Crystal record: Ho3V4RhB2 (P4/mbm)

The starting structure is that of Sc3Rh5B2 (P4/mbm), with Sc replaced by Ho, and the Rh on one of its sites replaced by V.

VASP relaxed the atoms and the lattice in PBE, with PBE PAW potentials (B, V_pv, Rh_pv, Ho_3), a 520 eV cutoff, Gaussian smearing of 0.1 eV and 3×3×8 k-points along the computed cell's own vectors. The spins are collinear and spin–orbit coupling is left out, so no moment has an orbital part. An atom's moment is the part within a sphere round it, so the atoms' moments needn't add up to the cell's. In a test, a search of spin orders like the one below ended with antiparallel spins for three in four known antiferromagnets, and with parallel ones for seven in eight ferromagnets.

Computing times, on virtual CPUs of a shared Intel Xeon server
Method | k-points | Work | Runs | Total CPU time
PBE (VASP) | 3×3×8 | 1 cell of 20 atoms, relaxed | 6 | 9.4 h
A total includes any relaxation, mostly from another method's geometry, and further runs for band edges, spin states, other properties or references, whose cells and meshes can differ.

A machine-learned potential finds that the relaxed structure, once disturbed, distorts and gains about 15 meV per atom or more. The 4f electrons of Ho are frozen in the core, as in Ho³⁺, so no computed moment includes theirs. By Hund's rules the free ion has 10 μB, from spin and orbit together, and a crystal's field can lower that. The PBE formation energy is against the pure elements, each relaxed by the same method, and has no fitted corrections. In a test on known compounds, such values lay typically 0.05 eV per atom from measured enthalpies, and over 0.18 in one case of ten. It doesn't show whether the crystal is stable against other compounds.

Net spin moment of the 20-atom cell, without the 4f electrons of Ho: PBE gives 2.86 μB
Formation energy: PBE gives −0.033 eV/atom
Volume: PBE gives 16.96 Å³ per atom

In PBE the state given has parallel spins, and no gap or one of under 0.1 eV. Its spins started with sizes of 2.5 μB on V. The crystal was first relaxed from a start with parallel spins, and two other patterns of signs were then tried at that geometry. The first state is the one given. The nearest other had no atom with a moment of 0.1 μB or more, with a net moment of 0.00 μB for this cell, and lay 3 meV per atom of V above it. So small a difference leaves the true order open. The relaxation kept the symmetry of the atoms and their starting spins. Any distortions of under 0.02 Å were then averaged out.

The crystal is tetragonal, P4/mbm (No. 127), with a = 10.074 Å, c = 3.343 Å. These and the sites are of the conventional cell, and the computed one has 20 atoms.

Element | Site | Position | Spin moment in PBE, without the 4f electrons of Ho (μB)
B | 4g | 0.3887, 0.1113, 0 | −0.02
V | 8j | 0.2453, 0.0971, 1/2 | 0.27
Rh | 2c | 0, 1/2, 1/2 | 0.01
Ho | 4g | 0.1595, 0.3405, 0 | 0.06
Ho | 2a | 0, 0, 0 | 0.04